Relaxed structures from a DFT study of Li on C's site in C (Fd-3m)

They can include metastable forms and reference structures, such as a clean host or a free molecule. Learned potentials proposed many of the starting structures, and made any amorphous part.

A periodic cell (C127Li, charge +1), relaxed in HSE06:
128
Lattice="7.1195 -7.1195 0 7.1195 0 7.1195 0 -7.1195 7.1195" pbc="T T T"
C 4.89 -3.996 1.343
C 6.565 -5.714 1.409
C 3.135 -2.245 1.351
C 1.445 -0.635 1.539
C 5.787 -6.68 2.225
C 4.008 -4.895 2.225
C 2.228 -3.123 2.234
C 7.563 -8.487 2.267
C 6.676 -7.568 3.131
C 4.891 -5.778 3.124
C 8.454 -5.794 3.125
C 3.122 -4.004 3.115
C 6.665 -4 3.121
C 4.899 -2.223 3.12
C 3.136 -0.452 3.146
C 1.342 -2.251 3.151
C 7.56 -10.23 4.008
C 5.777 -8.453 4.013
C 9.348 -8.455 4.022
C 4.009 -6.671 4
C 7.561 -6.676 4.014
C 2.229 -4.886 3.995
C 5.787 -4.893 4.009
C 4.009 -3.111 4.008
C 6.673 -9.341 4.9
C 4.89 -7.56 4.901
C 8.455 -7.563 4.905
C 3.137 -5.77 4.871
C 6.675 -5.782 4.901
C 10.233 -5.782 4.9
C 1.342 -3.969 4.866
C 4.899 -3.999 4.897
C 8.454 -4.002 4.901
C 3.122 -2.219 4.902
C 6.665 -2.222 4.896
C 4.889 -0.444 4.892
C 7.563 -11.974 5.749
C 5.777 -10.228 5.787
C 9.347 -10.218 5.784
C 3.993 -8.448 5.792
C 7.559 -8.45 5.79
C 11.127 -8.447 5.791
C 5.781 -6.672 5.789
C 9.342 -6.67 5.791
C 2.23 -6.646 5.761
C 4.012 -4.886 5.783
C 7.563 -4.891 5.79
C 5.788 -3.11 5.791
C 1.445 -5.587 6.478
C 6.567 -0.506 6.608
C 6.677 -11.112 6.671
C 4.89 -9.339 6.679
C 8.455 -9.335 6.676
C 6.673 -7.559 6.68
C 10.232 -7.56 6.679
C 3.104 -7.549 6.689
C 4.895 -5.78 6.677
C 8.453 -5.781 6.68
C 12.007 -5.783 6.678
C 3.134 -3.977 6.666
C 6.675 -4.002 6.681
C 10.233 -4.001 6.679
C 4.889 -2.226 6.675
C 8.452 -2.222 6.692
C 9.347 -11.988 7.545
C 5.788 -12.017 7.558
C 4.009 -10.239 7.567
C 7.561 -10.226 7.563
C 11.129 -10.224 7.569
C 2.228 -8.473 7.592
C 5.781 -8.451 7.567
C 9.342 -8.449 7.569
C 12.909 -8.443 7.577
Li 0.916 -6.666 7.573
C 4.001 -6.671 7.568
C 7.561 -6.67 7.568
C 11.12 -6.671 7.568
C 5.781 -4.891 7.568
C 9.343 -4.891 7.568
C 7.561 -3.114 7.573
C 8.453 -11.118 8.444
C 3.105 -5.793 8.446
C 6.675 -9.339 8.456
C 10.233 -9.34 8.456
C 4.896 -7.562 8.459
C 8.453 -7.559 8.457
C 12.007 -7.56 8.457
C 6.673 -5.781 8.458
C 10.232 -5.781 8.457
C 4.891 -4.003 8.457
C 8.455 -4.006 8.46
C 6.677 -2.229 8.464
C 7.579 -12.038 9.323
C 11.113 -12.014 9.344
C 5.788 -10.232 9.345
C 9.34 -10.232 9.345
C 12.898 -10.233 9.348
C 11.12 -8.451 9.348
C 7.563 -8.449 9.346
C 5.782 -6.67 9.347
C 9.343 -6.671 9.346
C 7.561 -4.891 9.347
C 9.349 -13.814 9.375
C 4.012 -8.455 9.354
C 10.229 -11.122 10.236
C 8.453 -9.339 10.236
C 12.01 -9.342 10.238
C 6.675 -7.559 10.236
C 10.233 -7.56 10.237
C 4.891 -5.782 10.235
C 8.455 -5.779 10.232
C 6.672 -4.002 10.236
C 11.128 -13.789 11.135
C 9.341 -12.012 11.128
C 12.897 -12.009 11.123
C 7.572 -10.231 11.128
C 11.118 -10.23 11.128
C 5.787 -8.448 11.128
C 9.34 -8.448 11.128
C 7.562 -6.666 11.123
C 12.01 -11.12 12.016
C 10.228 -9.339 12.02
C 8.454 -7.547 12.013
C 6.676 -5.774 12.007
C 12.906 -13.782 12.911
C 11.12 -12.01 12.908
C 9.339 -10.229 12.911
C 7.578 -8.424 12.932

A periodic cell (C127Li, net moment 1 μB), relaxed in HSE06:
128
Lattice="7.1195 -7.1195 0 7.1195 0 7.1195 0 -7.1195 7.1195" pbc="T T T"
C 4.882 -3.987 1.34
C 3.134 -2.24 1.341
C 6.511 -5.67 1.472
C 1.454 -0.623 1.486
C 4.002 -4.89 2.231
C 2.228 -3.118 2.232
C 7.569 -8.48 2.254
C 5.761 -6.667 2.251
C 6.676 -7.562 3.125
C 4.878 -5.783 3.139
C 8.45 -5.791 3.121
C 3.119 -4.002 3.117
C 6.671 -3.987 3.135
C 1.338 -2.244 3.142
C 4.902 -2.218 3.123
C 3.135 -0.448 3.138
C 7.565 -10.232 4.007
C 5.784 -8.453 4.01
C 9.349 -8.455 4.017
C 4.005 -6.672 4.006
C 7.562 -6.675 4.012
C 2.229 -4.888 3.998
C 5.783 -4.889 4.016
C 4.009 -3.109 4.01
C 6.676 -9.343 4.899
C 4.895 -7.563 4.9
C 8.458 -7.562 4.902
C 3.137 -5.781 4.874
C 6.677 -5.782 4.902
C 10.237 -5.783 4.898
C 1.338 -3.98 4.873
C 4.902 -3.996 4.902
C 8.457 -4.003 4.898
C 3.125 -2.217 4.903
C 6.683 -2.219 4.898
C 4.903 -0.435 4.9
C 7.572 -11.99 5.752
C 5.784 -10.233 5.788
C 9.348 -10.224 5.783
C 4.001 -8.452 5.789
C 7.564 -8.452 5.789
C 11.134 -8.446 5.792
C 2.243 -6.661 5.752
C 5.784 -6.672 5.789
C 9.347 -6.672 5.79
C 4.012 -4.888 5.783
C 7.566 -4.891 5.789
C 5.791 -3.104 5.792
C 1.457 -5.652 6.481
C 6.654 -0.467 6.637
C 6.68 -11.124 6.677
C 4.896 -9.342 6.678
C 8.458 -9.34 6.677
C 3.112 -7.557 6.679
C 6.676 -7.562 6.678
C 10.24 -7.56 6.679
C 4.898 -5.781 6.677
C 8.457 -5.782 6.678
C 12.018 -5.781 6.68
C 3.134 -3.985 6.67
C 6.679 -4.001 6.679
C 10.237 -4.002 6.678
C 4.904 -2.216 6.683
C 8.458 -2.223 6.68
C 9.35 -12.004 7.542
C 5.769 -12.004 7.574
C 4.005 -10.233 7.568
C 7.563 -10.232 7.563
C 11.133 -10.224 7.568
C 2.233 -8.472 7.576
C 5.784 -8.452 7.567
C 9.346 -8.451 7.567
C 12.926 -8.432 7.571
C 4.003 -6.674 7.564
C 7.565 -6.672 7.567
C 11.128 -6.67 7.568
C 5.785 -4.891 7.567
C 9.345 -4.892 7.567
C 7.566 -3.111 7.568
Li 7.861 -13.533 7.795
C 8.448 -11.125 8.446
C 3.111 -5.792 8.446
C 6.677 -9.341 8.456
C 10.237 -9.342 8.456
C 4.897 -7.562 8.457
C 8.457 -7.562 8.456
C 12.017 -7.558 8.46
C 6.676 -5.782 8.456
C 10.237 -5.781 8.457
C 4.896 -4.003 8.456
C 8.458 -4.003 8.457
C 6.681 -2.223 8.46
C 11.118 -12.016 9.342
C 5.784 -10.226 9.35
C 9.342 -10.237 9.342
C 12.904 -10.232 9.345
C 7.565 -8.452 9.345
C 11.125 -8.452 9.345
C 5.785 -6.672 9.345
C 9.345 -6.672 9.345
C 7.565 -4.892 9.345
C 9.35 -13.811 9.361
C 7.55 -12.009 9.356
C 4.012 -8.454 9.351
C 10.233 -11.125 10.234
C 8.457 -9.343 10.234
C 12.016 -9.343 10.236
C 6.679 -7.56 10.235
C 10.237 -7.562 10.235
C 4.895 -5.783 10.234
C 8.458 -5.781 10.232
C 6.676 -4.002 10.235
C 11.132 -13.791 11.134
C 9.343 -12.015 11.125
C 12.903 -12.011 11.122
C 7.568 -10.226 11.132
C 11.123 -10.233 11.126
C 9.345 -8.453 11.123
C 5.791 -8.446 11.131
C 7.566 -6.67 11.123
C 12.016 -11.123 12.016
C 10.235 -9.342 12.016
C 8.461 -7.558 12.008
C 6.679 -5.777 12.008
C 12.922 -13.787 12.916
C 11.125 -12.012 12.907
C 9.344 -10.232 12.907
C 7.572 -8.436 12.916

A periodic cell (C127Li, charge +2, net moment 1 μB), relaxed in DD-RSH-CAM:
128
Lattice="7.1195 -7.1195 0 7.1195 0 7.1195 0 -7.1195 7.1195" pbc="T T T"
C 4.884 -3.99 1.348
C 6.543 -5.686 1.434
C 3.139 -2.247 1.36
C 1.491 -0.655 1.553
C 5.783 -6.68 2.225
C 4.006 -4.894 2.226
C 2.229 -3.123 2.235
C 7.559 -8.479 2.256
C 6.678 -7.562 3.129
C 4.885 -5.773 3.13
C 8.451 -5.792 3.125
C 3.123 -4.003 3.116
C 6.659 -3.994 3.126
C 1.348 -2.251 3.15
C 4.901 -2.224 3.122
C 3.139 -0.461 3.146
C 7.56 -10.23 4.008
C 5.779 -8.453 4.011
C 9.349 -8.457 4.021
C 4.007 -6.675 4.003
C 7.562 -6.675 4.014
C 2.23 -4.885 3.996
C 5.787 -4.893 4.01
C 4.01 -3.111 4.008
C 6.674 -9.34 4.899
C 4.893 -7.559 4.9
C 8.456 -7.563 4.904
C 3.14 -5.761 4.871
C 6.675 -5.782 4.902
C 10.233 -5.782 4.9
C 1.349 -3.97 4.867
C 4.901 -3.998 4.895
C 8.454 -4.003 4.901
C 3.123 -2.219 4.901
C 6.66 -2.228 4.89
C 4.885 -0.449 4.887
C 7.559 -11.982 5.76
C 5.78 -10.228 5.786
C 9.349 -10.218 5.782
C 7.562 -8.45 5.789
C 3.998 -8.449 5.789
C 11.126 -8.448 5.791
C 2.228 -6.659 5.77
C 5.783 -6.671 5.789
C 9.342 -6.67 5.79
C 4.015 -4.885 5.782
C 7.563 -4.893 5.79
C 5.788 -3.112 5.791
C 1.491 -5.568 6.463
C 6.546 -0.534 6.585
C 6.678 -11.11 6.676
C 4.893 -9.338 6.679
C 8.456 -9.335 6.676
C 3.113 -7.55 6.688
C 6.674 -7.56 6.679
C 10.231 -7.561 6.679
C 4.897 -5.779 6.677
C 8.454 -5.782 6.68
C 12.004 -5.782 6.679
C 3.139 -3.975 6.657
C 6.676 -4.004 6.68
C 10.233 -4.002 6.68
C 4.884 -2.232 6.669
C 8.45 -2.226 6.689
Li 7.947 -13.785 7.573
C 5.784 -12.014 7.558
C 9.346 -11.994 7.558
C 4.007 -10.235 7.563
C 7.562 -10.225 7.564
C 11.126 -10.226 7.573
C 2.227 -8.467 7.578
C 5.783 -8.45 7.567
C 9.342 -8.449 7.569
C 12.904 -8.446 7.578
C 4.005 -6.671 7.568
C 7.561 -6.671 7.568
C 11.118 -6.671 7.568
C 5.783 -4.892 7.569
C 9.342 -4.892 7.568
C 7.562 -3.117 7.572
C 8.45 -11.115 8.447
C 3.113 -5.792 8.448
C 6.675 -9.337 8.456
C 10.233 -9.339 8.457
C 4.898 -7.562 8.459
C 8.454 -7.559 8.457
C 12.003 -7.559 8.457
C 6.675 -5.781 8.458
C 10.231 -5.781 8.458
C 4.893 -4.003 8.457
C 8.456 -4.006 8.46
C 6.678 -2.231 8.46
C 7.575 -12.03 9.329
C 11.117 -12.012 9.347
C 5.788 -10.229 9.345
C 9.341 -10.23 9.346
C 12.9 -10.233 9.35
C 11.119 -8.451 9.349
C 7.563 -8.449 9.346
C 5.783 -6.67 9.347
C 9.342 -6.671 9.346
C 7.561 -4.891 9.347
C 9.348 -13.802 9.366
C 4.016 -8.456 9.354
C 10.229 -11.122 10.236
C 8.454 -9.338 10.236
C 12.011 -9.341 10.238
C 6.676 -7.559 10.235
C 10.233 -7.559 10.236
C 4.893 -5.782 10.236
C 8.456 -5.778 10.232
C 6.674 -4.001 10.237
C 11.127 -13.787 11.133
C 9.341 -12.012 11.128
C 12.899 -12.008 11.125
C 7.575 -10.231 11.127
C 11.119 -10.23 11.128
C 5.787 -8.448 11.127
C 9.342 -8.448 11.128
C 7.562 -6.666 11.122
C 12.011 -11.12 12.017
C 10.229 -9.339 12.02
C 8.451 -7.55 12.011
C 6.678 -5.779 12.007
C 12.903 -13.781 12.911
C 11.12 -12.009 12.907
C 9.341 -10.23 12.91
C 7.575 -8.431 12.926

A periodic cell (C127Li, charge +1, net moment 2 μB), relaxed in DD-RSH-CAM:
128
Lattice="7.1195 -7.1195 0 7.1195 0 7.1195 0 -7.1195 7.1195" pbc="T T T"
C 4.863 -3.983 1.345
C 3.128 -2.245 1.347
C 6.481 -5.655 1.467
C 1.472 -0.636 1.49
C 7.557 -8.477 2.25
C 5.748 -6.669 2.247
C 3.987 -4.89 2.234
C 2.217 -3.119 2.235
C 6.667 -7.56 3.124
C 4.864 -5.778 3.141
C 8.438 -5.793 3.122
C 3.106 -4.002 3.122
C 6.652 -3.988 3.135
C 1.329 -2.244 3.143
C 4.89 -2.219 3.126
C 3.126 -0.453 3.14
C 7.553 -10.232 4.011
C 5.772 -8.453 4.011
C 9.337 -8.455 4.019
C 3.993 -6.674 4.01
C 7.551 -6.675 4.013
C 2.217 -4.889 4.004
C 5.77 -4.891 4.018
C 3.997 -3.11 4.013
C 6.666 -9.341 4.901
C 4.886 -7.562 4.901
C 8.446 -7.563 4.904
C 3.128 -5.776 4.879
C 6.665 -5.782 4.903
C 10.223 -5.783 4.901
C 1.329 -3.98 4.879
C 4.89 -3.997 4.904
C 8.444 -4.004 4.901
C 3.111 -2.219 4.904
C 6.662 -2.223 4.9
C 4.884 -0.441 4.9
C 7.557 -11.993 5.765
C 5.773 -10.232 5.79
C 9.337 -10.223 5.787
C 3.994 -8.453 5.79
C 7.553 -8.452 5.791
C 11.118 -8.447 5.795
C 2.233 -6.667 5.765
C 5.774 -6.673 5.791
C 9.332 -6.672 5.792
C 4.003 -4.888 5.787
C 7.553 -4.893 5.792
C 5.779 -3.108 5.796
C 1.469 -5.637 6.488
C 6.593 -0.504 6.618
C 6.668 -11.119 6.683
C 4.887 -9.341 6.681
C 8.446 -9.339 6.68
C 3.11 -7.559 6.684
C 6.666 -7.561 6.681
C 10.224 -7.561 6.682
C 4.889 -5.781 6.68
C 8.445 -5.782 6.681
C 11.996 -5.779 6.684
C 3.125 -3.984 6.669
C 6.667 -4.003 6.682
C 10.223 -4.003 6.68
C 4.883 -2.223 6.681
C 8.448 -2.227 6.687
C 5.748 -11.996 7.573
C 9.343 -12.003 7.556
C 3.994 -10.233 7.568
C 7.551 -10.229 7.568
C 11.119 -10.226 7.574
C 2.234 -8.478 7.575
C 5.775 -8.452 7.57
C 9.333 -8.451 7.571
C 12.903 -8.44 7.582
C 3.998 -6.674 7.569
C 7.554 -6.672 7.571
C 11.11 -6.671 7.572
C 5.775 -4.893 7.571
C 9.332 -4.893 7.571
C 7.555 -3.114 7.572
Li 7.848 -13.533 7.835
C 8.438 -11.121 8.451
C 6.665 -9.34 8.461
C 10.223 -9.342 8.46
C 4.89 -7.563 8.461
C 8.445 -7.562 8.46
C 11.997 -7.559 8.464
C 3.109 -5.791 8.452
C 6.666 -5.782 8.46
C 10.221 -5.782 8.461
C 4.886 -4.004 8.46
C 8.446 -4.005 8.462
C 6.67 -2.228 8.464
C 11.11 -12.014 9.349
C 9.331 -10.235 9.349
C 9.345 -13.807 9.361
C 7.544 -12.011 9.351
C 5.77 -10.226 9.352
C 12.892 -10.233 9.351
C 4.004 -8.456 9.354
C 7.554 -8.451 9.35
C 11.11 -8.454 9.351
C 5.775 -6.672 9.35
C 9.332 -6.673 9.35
C 7.553 -4.893 9.35
C 10.222 -11.125 10.238
C 8.444 -9.342 10.239
C 12.004 -9.343 10.24
C 6.668 -7.56 10.24
C 10.223 -7.563 10.24
C 4.886 -5.783 10.239
C 8.446 -5.781 10.237
C 6.665 -4.003 10.24
C 11.119 -13.789 11.136
C 9.331 -12.014 11.127
C 12.892 -12.011 11.129
C 7.559 -10.227 11.135
C 11.112 -10.233 11.13
C 9.333 -8.453 11.13
C 5.778 -8.446 11.135
C 7.555 -6.67 11.129
C 12.004 -11.122 12.02
C 10.224 -9.342 12.02
C 8.448 -7.556 12.016
C 6.67 -5.779 12.015
C 12.903 -13.781 12.922
C 11.11 -12.011 12.909
C 9.332 -10.233 12.909
C 7.568 -8.435 12.927

A periodic cell (C127Li, net moment 3 μB), relaxed in DD-RSH-CAM:
128
Lattice="7.1195 -7.1195 0 7.1195 0 7.1195 0 -7.1195 7.1195" pbc="T T T"
C 4.887 -3.986 1.338
C 3.136 -2.236 1.343
C 6.562 -5.67 1.448
C 1.485 -0.592 1.492
C 7.574 -8.465 2.246
C 5.778 -6.66 2.237
C 4.006 -4.889 2.23
C 2.229 -3.115 2.233
C 6.681 -7.556 3.121
C 4.887 -5.781 3.133
C 8.455 -5.782 3.121
C 3.12 -4.001 3.119
C 6.678 -3.987 3.132
C 1.339 -2.237 3.138
C 4.902 -2.219 3.12
C 3.137 -0.442 3.137
C 7.568 -10.229 4.01
C 9.348 -8.451 4.016
C 5.788 -8.448 4.009
C 4.008 -6.668 4.01
C 7.567 -6.67 4.01
C 2.229 -4.887 4.005
C 5.787 -4.889 4.013
C 4.008 -3.109 4.01
C 6.679 -9.339 4.9
C 4.9 -7.559 4.9
C 8.459 -7.558 4.902
C 3.136 -5.776 4.883
C 6.68 -5.779 4.901
C 10.238 -5.78 4.901
C 1.339 -3.982 4.883
C 4.902 -3.999 4.9
C 8.459 -4 4.901
C 3.121 -2.218 4.902
C 6.678 -2.23 4.888
C 4.887 -0.437 4.887
C 7.574 -11.993 5.774
C 5.788 -10.229 5.79
C 9.348 -10.223 5.788
C 4.006 -8.448 5.79
C 7.567 -8.449 5.79
C 11.125 -8.449 5.79
C 2.239 -6.662 5.777
C 5.788 -6.669 5.79
C 9.347 -6.669 5.791
C 4.014 -4.887 5.788
C 7.567 -4.89 5.79
C 5.787 -3.111 5.79
C 1.48 -5.631 6.531
C 6.566 -0.543 6.574
C 6.681 -11.118 6.682
C 4.9 -9.338 6.68
C 8.459 -9.337 6.68
C 3.121 -7.555 6.683
C 6.679 -7.559 6.679
C 10.238 -7.558 6.68
C 4.902 -5.779 6.68
C 8.459 -5.779 6.68
C 12.018 -5.781 6.682
C 3.136 -3.982 6.677
C 6.68 -4 6.68
C 10.239 -3.999 6.681
C 4.887 -2.231 6.682
C 8.455 -2.22 6.683
Li 7.659 -13.789 7.58
C 5.778 -12.001 7.577
C 9.358 -11.996 7.562
C 4.008 -10.229 7.57
C 7.567 -10.228 7.569
C 11.128 -10.228 7.57
C 2.24 -8.462 7.576
C 12.898 -8.455 7.562
C 5.788 -8.449 7.569
C 9.347 -8.448 7.57
C 4.009 -6.669 7.57
C 7.567 -6.669 7.569
C 11.127 -6.669 7.57
C 5.788 -4.889 7.57
C 9.347 -4.89 7.57
C 7.567 -3.11 7.571
C 8.456 -11.117 8.456
C 6.68 -9.338 8.459
C 10.238 -9.338 8.459
C 4.902 -7.559 8.46
C 8.459 -7.558 8.459
C 12.018 -7.556 8.458
C 3.121 -5.783 8.456
C 6.68 -5.779 8.46
C 10.238 -5.779 8.459
C 4.9 -4 8.459
C 8.459 -4.001 8.459
C 6.681 -2.22 8.457
C 11.126 -12.009 9.349
C 5.787 -10.226 9.35
C 9.346 -10.229 9.348
C 12.907 -10.228 9.349
C 7.568 -8.448 9.349
C 11.127 -8.448 9.348
C 5.788 -6.668 9.349
C 9.347 -6.669 9.348
C 7.567 -4.889 9.35
C 9.359 -13.796 9.363
C 7.56 -12.004 9.354
C 4.014 -8.451 9.352
C 10.238 -11.119 10.239
C 8.459 -9.338 10.239
C 12.019 -9.338 10.238
C 6.68 -7.559 10.238
C 10.239 -7.558 10.239
C 4.9 -5.779 10.239
C 8.459 -5.779 10.237
C 6.68 -3.999 10.239
C 11.128 -13.788 11.131
C 9.346 -12.01 11.129
C 12.907 -12.009 11.13
C 7.569 -10.229 11.13
C 11.127 -10.228 11.129
C 5.787 -8.448 11.127
C 9.346 -8.447 11.13
C 7.567 -6.668 11.129
C 12.018 -11.119 12.02
C 10.238 -9.338 12.02
C 8.456 -7.556 12.018
C 6.681 -5.782 12.018
C 12.898 -13.796 12.902
C 11.127 -12.01 12.91
C 9.346 -10.228 12.911
C 7.56 -8.453 12.905

A periodic cell (C127Li, charge -1, net moment 2 μB), relaxed in DD-RSH-CAM:
128
Lattice="7.1195 -7.1195 0 7.1195 0 7.1195 0 -7.1195 7.1195" pbc="T T T"
C 4.886 -3.996 1.331
C 3.129 -2.241 1.331
C 6.563 -5.684 1.437
C 1.43 -0.579 1.471
C 7.582 -8.476 2.248
C 5.779 -6.667 2.23
C 4.002 -4.895 2.224
C 2.224 -3.119 2.227
C 6.679 -7.567 3.114
C 4.886 -5.789 3.123
C 8.453 -5.793 3.111
C 3.115 -4.006 3.112
C 6.675 -3.995 3.124
C 1.328 -2.245 3.135
C 4.895 -2.224 3.113
C 3.129 -0.441 3.132
C 7.567 -10.234 4.004
C 5.783 -8.452 4.005
C 9.343 -8.456 4.009
C 4.005 -6.67 4
C 7.562 -6.676 4.004
C 2.224 -4.891 3.998
C 5.782 -4.894 4.007
C 4.003 -3.114 4.004
C 6.674 -9.345 4.893
C 4.891 -7.564 4.894
C 8.454 -7.565 4.896
C 3.129 -5.788 4.876
C 6.674 -5.785 4.895
C 10.235 -5.784 4.894
C 1.327 -3.984 4.872
C 4.895 -4.005 4.895
C 8.455 -4.005 4.894
C 3.114 -2.222 4.896
C 6.675 -2.233 4.883
C 4.886 -0.439 4.885
C 7.582 -11.992 5.76
C 5.783 -10.233 5.786
C 9.343 -10.23 5.78
C 7.561 -8.454 5.785
C 11.122 -8.453 5.783
C 3.995 -8.449 5.788
C 5.779 -6.673 5.784
C 9.343 -6.674 5.784
C 2.227 -6.647 5.77
C 4.005 -4.892 5.782
C 7.562 -4.894 5.785
C 5.782 -3.116 5.784
C 1.431 -5.65 6.536
C 6.565 -0.542 6.573
C 6.68 -11.125 6.67
C 4.891 -9.343 6.674
C 8.454 -9.343 6.672
C 3.101 -7.557 6.68
C 6.672 -7.563 6.673
C 10.234 -7.564 6.675
C 4.892 -5.784 6.674
C 8.454 -5.785 6.673
C 12.017 -5.787 6.676
C 3.129 -3.987 6.676
C 6.674 -4.005 6.675
C 10.234 -4.004 6.675
C 4.885 -2.233 6.677
C 8.452 -2.22 6.682
C 9.346 -12.003 7.537
Li 7.699 -13.789 7.567
C 5.78 -12.009 7.57
C 4.006 -10.238 7.567
C 7.561 -10.235 7.562
C 11.125 -10.23 7.56
C 2.226 -8.465 7.59
C 5.781 -8.454 7.563
C 9.341 -8.454 7.563
C 12.899 -8.458 7.557
C 3.995 -6.674 7.564
C 7.561 -6.674 7.563
C 11.124 -6.674 7.564
C 5.781 -4.895 7.564
C 9.342 -4.895 7.564
C 7.561 -3.114 7.565
C 8.452 -11.128 8.444
C 3.101 -5.792 8.447
C 6.674 -9.343 8.453
C 10.235 -9.344 8.452
C 4.892 -7.564 8.453
C 8.454 -7.563 8.453
C 12.017 -7.562 8.451
C 6.672 -5.785 8.454
C 10.234 -5.785 8.453
C 4.891 -4.005 8.454
C 8.454 -4.005 8.454
C 6.68 -2.222 8.456
C 7.557 -12.013 9.344
C 11.114 -12.019 9.338
C 5.782 -10.232 9.343
C 9.339 -10.236 9.339
C 12.903 -10.234 9.341
C 4.005 -8.456 9.346
C 7.562 -8.453 9.342
C 11.123 -8.453 9.342
C 5.78 -6.675 9.343
C 9.342 -6.674 9.344
C 7.561 -4.894 9.342
C 9.346 -13.821 9.357
C 10.231 -11.125 10.231
C 8.454 -9.344 10.232
C 12.015 -9.344 10.233
C 6.674 -7.563 10.232
C 10.235 -7.564 10.233
C 4.891 -5.784 10.233
C 8.454 -5.783 10.231
C 6.675 -4.003 10.234
C 11.125 -13.797 11.127
C 9.339 -12.017 11.121
C 12.902 -12.015 11.122
C 7.563 -10.234 11.123
C 11.12 -10.234 11.124
C 5.782 -8.453 11.12
C 9.339 -8.45 11.125
C 7.562 -6.672 11.123
C 12.014 -11.124 12.014
C 10.23 -9.342 12.015
C 8.453 -7.556 12.016
C 6.679 -5.781 12.012
C 12.899 -13.8 12.897
C 11.123 -12.015 12.905
C 9.338 -10.231 12.907
C 7.557 -8.454 12.902

A periodic cell (C127Li, charge -2, net moment 1 μB), relaxed in DD-RSH-CAM:
128
Lattice="7.1195 -7.1195 0 7.1195 0 7.1195 0 -7.1195 7.1195" pbc="T T T"
C 4.881 -3.986 1.329
C 3.135 -2.236 1.329
C 6.539 -5.685 1.435
C 1.441 -0.564 1.434
C 7.595 -8.462 2.236
C 5.768 -6.649 2.24
C 4.002 -4.889 2.23
C 2.229 -3.113 2.23
C 6.683 -7.558 3.11
C 4.881 -5.79 3.134
C 8.453 -5.791 3.105
C 3.116 -4.003 3.117
C 6.682 -3.993 3.127
C 1.33 -2.236 3.132
C 4.901 -2.219 3.118
C 3.132 -0.435 3.13
C 7.574 -10.231 4.008
C 9.348 -8.452 4.01
C 5.791 -8.448 4.004
C 4.007 -6.666 4.007
C 7.566 -6.672 4.002
C 2.229 -4.89 4.006
C 5.784 -4.891 4.011
C 4.007 -3.111 4.009
C 6.68 -9.342 4.896
C 4.899 -7.561 4.896
C 8.458 -7.561 4.897
C 3.135 -5.79 4.883
C 6.679 -5.782 4.896
C 10.237 -5.781 4.896
C 1.33 -3.987 4.883
C 4.901 -4.001 4.9
C 8.458 -4.001 4.896
C 3.118 -2.219 4.9
C 6.684 -2.226 4.893
C 4.891 -0.433 4.891
C 7.595 -12.003 5.776
C 5.791 -10.235 5.791
C 9.348 -10.229 5.787
C 7.567 -8.452 5.787
C 4.006 -8.448 5.791
C 11.126 -8.45 5.789
C 5.787 -6.671 5.787
C 9.345 -6.672 5.787
C 2.241 -6.644 5.774
C 4.01 -4.89 5.786
C 7.566 -4.891 5.787
C 5.787 -3.11 5.79
C 1.441 -5.686 6.554
C 6.577 -0.531 6.587
C 6.683 -11.13 6.681
C 4.899 -9.343 6.677
C 8.458 -9.343 6.678
C 3.114 -7.559 6.68
C 6.678 -7.562 6.677
C 10.237 -7.56 6.678
C 4.899 -5.782 6.678
C 8.458 -5.78 6.677
C 12.018 -5.779 6.683
C 3.132 -3.99 6.684
C 6.68 -4 6.679
C 10.238 -4 6.678
C 4.891 -2.228 6.686
C 8.462 -2.215 6.686
C 9.351 -12.011 7.538
Li 7.639 -13.717 7.642
C 5.768 -11.999 7.59
C 4.007 -10.232 7.573
C 7.566 -10.237 7.567
C 11.129 -10.228 7.564
C 2.241 -8.465 7.595
C 5.787 -8.452 7.568
C 9.345 -8.452 7.567
C 12.905 -8.449 7.563
C 4.003 -6.672 7.566
C 7.566 -6.671 7.567
C 11.126 -6.67 7.568
C 5.787 -4.891 7.567
C 9.345 -4.891 7.568
C 7.568 -3.107 7.568
C 8.453 -11.134 8.448
C 6.679 -9.343 8.457
C 10.237 -9.343 8.457
C 4.899 -7.561 8.457
C 8.458 -7.562 8.458
C 12.018 -7.556 8.46
C 3.111 -5.788 8.451
C 6.678 -5.781 8.458
C 10.237 -5.781 8.458
C 4.899 -4.001 8.458
C 8.459 -4.001 8.458
C 6.686 -2.216 8.459
C 9.351 -13.821 9.348
C 7.542 -12.016 9.342
C 11.122 -12.016 9.342
C 5.784 -10.228 9.348
C 9.341 -10.238 9.342
C 12.91 -10.229 9.345
C 4.01 -8.452 9.349
C 7.566 -8.452 9.348
C 11.126 -8.45 9.346
C 5.787 -6.672 9.348
C 9.345 -6.671 9.348
C 7.567 -4.891 9.348
C 10.235 -11.125 10.234
C 8.458 -9.342 10.238
C 12.019 -9.34 10.236
C 6.68 -7.56 10.239
C 10.238 -7.561 10.239
C 4.899 -5.781 10.238
C 8.459 -5.781 10.238
C 6.68 -4 10.239
C 11.129 -13.794 11.13
C 9.341 -12.016 11.12
C 12.91 -12.013 11.129
C 7.564 -10.229 11.13
C 11.125 -10.232 11.126
C 5.787 -8.449 11.129
C 9.344 -8.449 11.129
C 7.568 -6.671 11.131
C 12.019 -11.122 12.018
C 10.238 -9.34 12.018
C 8.461 -7.553 12.023
C 6.686 -5.78 12.022
C 12.904 -13.795 12.908
C 11.126 -12.013 12.909
C 9.344 -10.229 12.909
C 7.564 -8.443 12.915
